Relaxed structures: Ti2MoCu

In Ti2MoCu, one Ti atom in 16 was replaced by Mg or Mn. All runs used one cell of 32 atoms, in which the atoms and the lattice relaxed.

Ti2MoCu (P4/mmm), relaxed in r2SCAN+rVV10:
{"group": "P4/mmm", "cell": {"a": 3.169, "c": 5.945}, "sites": [["Cu", "1d", 0.5, 0.5, 0.5], ["Mo", "1c", 0.5, 0.5, 0], ["Ti", "2g", 0, 0, 0.245]]}

Mg substituting for Ti in Ti2MoCu (P4/mmm), 1 in 16, relaxed in r2SCAN:
{"group": "I4mm", "cell": {"a": 8.976, "c": 12.021}, "sites": [["Cu", "8d", 0, 0.252, 0.251], ["Cu", "8d", 0, 0.2572, 0.7484], ["Mg", "2a", 0, 0, 0.8628], ["Mo", "8d", 0, 0.2492, 0.5001], ["Mo", "8d", 0, 0.253, 0.0023], ["Ti", "2a", 0, 0, 0.1192], ["Ti", "2a", 0, 0, 0.3751], ["Ti", "2a", 0, 0, 0.6182], ["Ti", "4b", 0, 0.5, 0.1257], ["Ti", "4b", 0, 0.5, 0.3826], ["Ti", "8c", 0.248, 0.248, 0.8781], ["Ti", "8c", 0.2484, 0.2484, 0.1221]]}

Mg substituting for Ti in Ti2MoCu (P4/mmm), 1 in 16, relaxed in PBEsol:
{"group": "I4mm", "cell": {"a": 8.913, "c": 11.902}, "sites": [["Cu", "8d", 0, 0.2518, 0.2512], ["Cu", "8d", 0, 0.2571, 0.7483], ["Mg", "2a", 0, 0, 0.8626], ["Mo", "8d", 0, 0.2493, 0.5001], ["Mo", "8d", 0, 0.2531, 0.0024], ["Ti", "2a", 0, 0, 0.12], ["Ti", "2a", 0, 0, 0.375], ["Ti", "2a", 0, 0, 0.6181], ["Ti", "4b", 0, 0.5, 0.1254], ["Ti", "4b", 0, 0.5, 0.3821], ["Ti", "8c", 0.248, 0.248, 0.8781], ["Ti", "8c", 0.2484, 0.2484, 0.1223]]}

Mg substituting for Ti in Ti2MoCu (P4/mmm), 1 in 16, relaxed in r2SCAN+rVV10:
{"group": "I4mm", "cell": {"a": 8.95, "c": 11.976}, "sites": [["Cu", "8d", 0, 0.2521, 0.2511], ["Cu", "8d", 0, 0.257, 0.7484], ["Mg", "2a", 0, 0, 0.8626], ["Mo", "8d", 0, 0.2492, 0.5002], ["Mo", "8d", 0, 0.2528, 0.0022], ["Ti", "2a", 0, 0, 0.1197], ["Ti", "2a", 0, 0, 0.3748], ["Ti", "2a", 0, 0, 0.6186], ["Ti", "4b", 0, 0.5, 0.126], ["Ti", "4b", 0, 0.5, 0.3822], ["Ti", "8c", 0.248, 0.248, 0.8777], ["Ti", "8c", 0.2484, 0.2484, 0.1224]]}

Mn substituting for Ti in Ti2MoCu (P4/mmm), 1 in 16, spin-polarized, relaxed in r2SCAN:
{"group": "I4mm", "cell": {"a": 8.969, "c": 11.915}, "sites": [["Cu", "8d", 0, 0.2478, 0.2503], ["Cu", "8d", 0, 0.2483, 0.7501], ["Mn", "2a", 0, 0, 0.8728], ["Mo", "8d", 0, 0.2498, 0.9989], ["Mo", "8d", 0, 0.2505, 0.5008], ["Ti", "2a", 0, 0, 0.1194], ["Ti", "2a", 0, 0, 0.378], ["Ti", "2a", 0, 0, 0.6245], ["Ti", "4b", 0, 0.5, 0.1252], ["Ti", "4b", 0, 0.5, 0.3799], ["Ti", "8c", 0.2482, 0.2482, 0.1217], ["Ti", "8c", 0.2486, 0.2486, 0.8769]]}

Mn substituting for Ti in Ti2MoCu (P4/mmm), 1 in 16, spin-polarized, relaxed in PBEsol:
{"group": "I4mm", "cell": {"a": 8.898, "c": 11.744}, "sites": [["Cu", "8d", 0, 0.241, 0.7519], ["Cu", "8d", 0, 0.2453, 0.2493], ["Mn", "2a", 0, 0, 0.8846], ["Mo", "8d", 0, 0.2466, 0.9964], ["Mo", "8d", 0, 0.2513, 0.5006], ["Ti", "2a", 0, 0, 0.1206], ["Ti", "2a", 0, 0, 0.3792], ["Ti", "2a", 0, 0, 0.6271], ["Ti", "4b", 0, 0.5, 0.1244], ["Ti", "4b", 0, 0.5, 0.3771], ["Ti", "8c", 0.249, 0.249, 0.1222], ["Ti", "8c", 0.25, 0.25, 0.876]]}

Mn substituting for Ti in Ti2MoCu (P4/mmm), 1 in 16, spin-polarized, relaxed in r2SCAN+rVV10:
{"group": "I4mm", "cell": {"a": 8.943, "c": 11.866}, "sites": [["Cu", "8d", 0, 0.2477, 0.2503], ["Cu", "8d", 0, 0.2481, 0.7502], ["Mn", "2a", 0, 0, 0.8729], ["Mo", "8d", 0, 0.2496, 0.9988], ["Mo", "8d", 0, 0.2506, 0.5008], ["Ti", "2a", 0, 0, 0.1199], ["Ti", "2a", 0, 0, 0.3778], ["Ti", "2a", 0, 0, 0.6251], ["Ti", "4b", 0, 0.5, 0.1255], ["Ti", "4b", 0, 0.5, 0.3794], ["Ti", "8c", 0.2483, 0.2483, 0.1221], ["Ti", "8c", 0.2486, 0.2486, 0.8765]]}
